Relaxed structures: WMoSi4

One point defect at a time was put into WMoSi4: Si vacancy (next to 1 Mo, 5 Si and 4 W); W vacancy; Mo-on-W antisite. The perfect cell has 36 atoms. Its lattice was held, and the atoms relaxed.

A neutral Si vacancy (next to 1 Mo, 5 Si and 4 W) in WMoSi4 (Cmme), 36-atom cell, relaxed in PBEsol (VASP):
35
Lattice="0 -7.82 0 -6.7836 -3.91 0 0 0 -9.0497" pbc="T T T"
Si -4.522 -8.458 -7.926
Si -6.774 -7.165 -7.926
Si -2.271 -7.165 -7.926
Mo -4.522 -5.87 -7.916
Mo -0.007 -5.866 -7.915
Si -2.261 -4.569 -7.926
Si -4.522 -3.247 -7.927
Mo -2.254 -1.956 -7.915
Si 0 -0.659 -7.926
W -4.522 -9.794 -5.703
Si -0.005 -7.168 -5.653
W -2.253 -5.864 -5.671
Si -4.522 -4.559 -5.664
Si -2.256 -3.258 -5.653
W -0.008 -1.954 -5.671
Si -6.743 -8.483 -5.619
Si -2.302 -8.483 -5.619
Si -4.522 -7.199 -5.515
Si -6.666 -7.199 -3.387
Si -2.379 -7.199 -3.387
W -0.07 -5.893 -3.396
W -4.522 -5.762 -3.395
Si -6.781 -4.55 -3.387
Si -2.264 -4.55 -3.387
Si -4.522 -3.123 -3.387
W -2.191 -1.983 -3.396
Si -4.522 -7.202 -1.287
Si -6.744 -8.488 -1.165
Si -2.301 -8.488 -1.165
Mo -4.522 -9.797 -1.075
Si -0.006 -7.164 -1.134
Mo -2.253 -5.864 -1.114
Si -4.522 -4.563 -1.124
Si -2.255 -3.254 -1.134
Mo -0.009 -1.954 -1.114

A neutral Mo-on-W antisite in WMoSi4 (Cmme), 36-atom cell, relaxed in PBEsol (VASP):
{"group": "Cmm2", "cell": {"a": 7.82, "b": 13.567, "c": 9.05}, "sites": [["Mo", "2a", 0, 0, 0.3746], ["Mo", "2a", 0, 0, 0.8754], ["Mo", "2b", 0, 0.5, 0.1246], ["Mo", "4e", 0, 0.1666, 0.1248], ["Mo", "4e", 0, 0.3333, 0.8754], ["Si", "4d", 0.1648, 0, 0.1248], ["Si", "4d", 0.1651, 0.5, 0.8756], ["Si", "4d", 0.1651, 0, 0.6252], ["Si", "4d", 0.1654, 0.5, 0.3744], ["Si", "8f", 0.165, 0.3333, 0.1245], ["Si", "8f", 0.165, 0.1666, 0.8756], ["Si", "8f", 0.1652, 0.1665, 0.3744], ["Si", "8f", 0.1654, 0.3333, 0.6255], ["W", "2b", 0, 0.5, 0.6253], ["W", "4e", 0, 0.1666, 0.6252], ["W", "4e", 0, 0.3335, 0.3746]]}
